Relaxed structures: MoCoSi

In MoCoSi, one Mo atom in 8 was replaced by V, Nb or Pb. All runs used one cell of 24 atoms, in which the atoms and the lattice relaxed.

V substituting for Mo in MoCoSi (F-43m), 1 in 8, spin-polarized, relaxed in PBEsol (Quantum ESPRESSO):
{"group": "F-43m", "cell": {"a": 10.943}, "sites": [["Co", "16e", 0.1235, 0.1235, 0.1235], ["Co", "16e", 0.1254, 0.1254, 0.6254], ["Mo", "4b", 0, 0, 0.5], ["Mo", "24g", 0.0005, 0.25, 0.25], ["Si", "4c", 0.25, 0.25, 0.25], ["Si", "4d", 0.25, 0.25, 0.75], ["Si", "24f", 0, 0, 0.2485], ["V", "4a", 0, 0, 0]]}

Nb substituting for Mo in MoCoSi (F-43m), 1 in 8, spin-polarized, relaxed in PBEsol (Quantum ESPRESSO):
{"group": "F-43m", "cell": {"a": 10.994}, "sites": [["Co", "16e", 0.1255, 0.1255, 0.1255], ["Co", "16e", 0.1263, 0.1263, 0.6263], ["Mo", "4b", 0, 0, 0.5], ["Mo", "24g", 0, 0.25, 0.75], ["Nb", "4a", 0, 0, 0], ["Si", "4c", 0.25, 0.25, 0.25], ["Si", "4d", 0.25, 0.25, 0.75], ["Si", "24f", 0, 0, 0.2524]]}

Pb substituting for Mo in MoCoSi (F-43m), 1 in 8, spin-polarized, relaxed in PBEsol (Quantum ESPRESSO):
{"group": "F-43m", "cell": {"a": 11.078}, "sites": [["Co", "16e", 0.1271, 0.1271, 0.6271], ["Co", "16e", 0.1323, 0.1323, 0.1323], ["Mo", "4b", 0, 0, 0.5], ["Mo", "24g", 0, 0.25, 0.75], ["Pb", "4a", 0, 0, 0], ["Si", "4c", 0.25, 0.25, 0.25], ["Si", "4d", 0.25, 0.25, 0.75], ["Si", "24f", 0, 0, 0.2582]]}
